Relaxed structures: InGaNAs

A uniaxial stress strained InGaNAs along [0001]. Positive strain is tensile. Indices refer to the conventional cell of the ordered crystal (R3m). The atoms and the rest of the lattice relaxed, so that the only stress is the imposed one.

InGaNAs (R3m), -2% uniaxial strain along [0001], relaxed in PBE (VASP):
{"group": "R3m", "cell": {"a": 3.829, "c": 18.39}, "sites": [["As", "3a", 0, 0, 0.1293], ["Ga", "3a", 0, 0, 0.5142], ["In", "3a", 0, 0, 0.9862], ["N", "3a", 0, 0, 0.6203]]}

InGaNAs (R3m), -1% uniaxial strain along [0001], relaxed in PBE (VASP):
{"group": "R3m", "cell": {"a": 3.821, "c": 18.578}, "sites": [["As", "3a", 0, 0, 0.1291], ["Ga", "3a", 0, 0, 0.5145], ["In", "3a", 0, 0, 0.9865], ["N", "3a", 0, 0, 0.6199]]}

InGaNAs (R3m), +1% uniaxial strain along [0001], relaxed in PBE (VASP):
{"group": "R3m", "cell": {"a": 3.804, "c": 18.953}, "sites": [["As", "3a", 0, 0, 0.1287], ["Ga", "3a", 0, 0, 0.5153], ["In", "3a", 0, 0, 0.9868], ["N", "3a", 0, 0, 0.6192]]}

InGaNAs (R3m), +2% uniaxial strain along [0001], relaxed in PBE (VASP):
{"group": "R3m", "cell": {"a": 3.796, "c": 19.141}, "sites": [["As", "3a", 0, 0, 0.1286], ["Ga", "3a", 0, 0, 0.5157], ["In", "3a", 0, 0, 0.9869], ["N", "3a", 0, 0, 0.6189]]}

InGaNAs (R3m), +2% uniaxial strain along [0001], other dimensions held, relaxed in PBE (VASP):
{"group": "R3m", "cell": {"a": 3.812, "c": 19.141}, "sites": [["As", "3a", 0, 0, 0.1288], ["Ga", "3a", 0, 0, 0.5156], ["In", "3a", 0, 0, 0.9868], ["N", "3a", 0, 0, 0.6189]]}
